La2YIn3S6 (C2/m)

This crystal was modelled from La2YIn3Te6 (C2/m) by replacing Te by S.

VASP relaxed the cell in r2SCAN, with PBE PAW potentials (S, Y_sv, In_d, La), a 450 eV cutoff, Gaussian smearing of 0.02 eV. That geometry also served for the hybrid HSE06 (VASP). A copy was also relaxed with PBEsol (VASP) and the machine-learned potential SevenNet-0.

Computing times, on virtual CPUs of a shared Intel Xeon server
Method | k-points | One run
r2SCAN (VASP) | 4×4×3 | 4.6 min on 6 CPUs
PBEsol (VASP) | 4×4×3 | 3.5 min on 2 CPUs
SCAN (VASP) | 4×4×3 | 20 min on 2 CPUs
MVS (VASP) | 4×4×3 | 7.7 min on 2 CPUs
HSE06 (VASP) | 2×2×2 | 9.2 min on 8 CPUs
SevenNet-0 | n/a | under 1 s on 1 CPU
One run is the wall time to compute the 12-atom cell from scratch, at fixed geometry with those k-points, plus any analysis of its bands, orbitals and charges, which differs between methods. Semilocal runs correct the energies, forces and stresses of HSE06 (VASP) for a coarse k-mesh, and a single run's time leaves them out.

The formation energy's elemental references include the S8 molecule. The HSE06 k-mesh is coarse, which can put its gap about 0.05 eV off.

Property | r2SCAN | HSE06 | PBEsol | SevenNet-0
Band gap (eV) | 1.58 | 1.91 | 1.05 | n/a
Formation energy (eV/atom) | −1.637 | n/a | −1.412 | −1.450
Volume per atom (Å³) | 27.91 | n/a | 26.55 | 27.64
Bulk modulus (GPa) | 43 | n/a | 45 | 43
Harmonic-mean electron mass (m_e) | 0.840 | 0.716 | 0.741 | n/a
Harmonic-mean hole mass (m_e) | 0.36 | 0.33 | 0.32 | n/a

In r2SCAN the gap is indirect; the valence edge is mainly S p and In s.

At 0 K, SevenNet-0 finds no imaginary vibration at the zone centre.

The crystal is monoclinic (C2/m). Its primitive cell in POSCAR format:
La2YIn3S6
1.0
3.608 -6.2407 0.0026
3.608 6.2407 0.0026
-2.3988 0 7.4349
Y In S La
1 3 6 2
Direct
0 0 0
0.5 0.5 0.5
0.835 0.165 0.5
0.165 0.835 0.5
0.25 0.25 0.7901
0.75 0.75 0.2099
0.0685 0.3877 0.2044
0.9315 0.6123 0.7956
0.6123 0.9315 0.7956
0.3877 0.0685 0.2044
0.6669 0.3331 0
0.3331 0.6669 0

La has 6 S at 2.89 to 2.91 Å; Y has 6 S at 2.76 to 2.78 Å; In has 6 S at 3.18 to 3.35 Å.